Fe7Al2Ga2 (P-6m2)

This crystal was modelled from Ni7Al2Si2 (P-6m2; itself made from Ni7Ga2Ge2 by substitution) by replacing Si by Ga, then replacing Ni by Fe.

How was it computed?
The geometry is from PBE (VASP, 500 eV cutoff) under symmetry constraints. Values from the machine-learned potential MACE-MPA-0 follow a separate relaxation.

Computing times, on virtual CPUs of a shared server
Method | k-points | One run
PBE (VASP) | 10×10×4 | 3.3 min on 6 CPUs
MACE-MPA-0 | n/a | under 1 s on 1 CPU
One run is the wall time to compute the 11-atom cell from scratch, at fixed geometry with those k-points, plus any analysis of its bands, orbitals and charges, which differs between methods.

A machine-learned potential finds that this structure, once disturbed, distorts and gains at least 44 meV per atom. The spins were started parallel, and another order may lie lower.

Where are the atoms?
{"space_group": "P-6m2 (No. 187)", "abc_angstrom": [4.118, 4.118, 9.715], "angles": [90, 90, 120], "sites": [["Al", "1e", 0.6667, 0.3333, 0], ["Al", "1f", 0.6667, 0.3333, 0.5], ["Ga", "2h", 0.3333, 0.6667, 0.2799], ["Fe", "2g", 0, 0, 0.1264], ["Fe", "2g", 0, 0, 0.3751], ["Fe", "2i", 0.6667, 0.3333, 0.249], ["Fe", "1c", 0.3333, 0.6667, 0]]}

What does the calculation predict?
Property | Method and value
Formation energy (eV/atom) | PBE gives −0.078, MACE-MPA-0 gives −0.070
Spin moment per atom (μB) | PBE gives 1.31
Volume per atom (Å³) | PBE gives 12.97, MACE-MPA-0 gives 12.96
Bulk modulus (GPa) | MACE-MPA-0 gives 132

It has no band gap in PBE, and the states at the Fermi level are mainly Fe d.

What is known of its stability?
At 0 K, MACE-MPA-0 finds it unstable, with imaginary vibration at the zone centre (down to 88i cm⁻¹).